Relaxed structures: Co

In pure Co, one Co atom in 36 was replaced by Fe, Ni or Au. All runs used one cell of 36 atoms, in which the atoms and the lattice relaxed.

Au substituting for Co in Co (P63/mmc), 1 in 36, spin-polarized, relaxed in PBEsol:
{"group": "P-6m2", "cell": {"a": 7.423, "c": 7.987}, "sites": [["Au", "1a", 0, 0, 0], ["Co", "1b", 0, 0, 0.5], ["Co", "1c", "1/3", "2/3", 0], ["Co", "1d", "1/3", "2/3", 0.5], ["Co", "1e", "2/3", "1/3", 0], ["Co", "1f", "2/3", "1/3", 0.5], ["Co", "6l", 0.0012, 0.3413, 0], ["Co", "6m", 0.3349, 0.001, 0.5], ["Co", "6n", 0.1119, 0.5559, 0.2512], ["Co", "6n", 0.1144, 0.2288, 0.2572], ["Co", "6n", 0.4455, 0.2227, 0.2495]]}
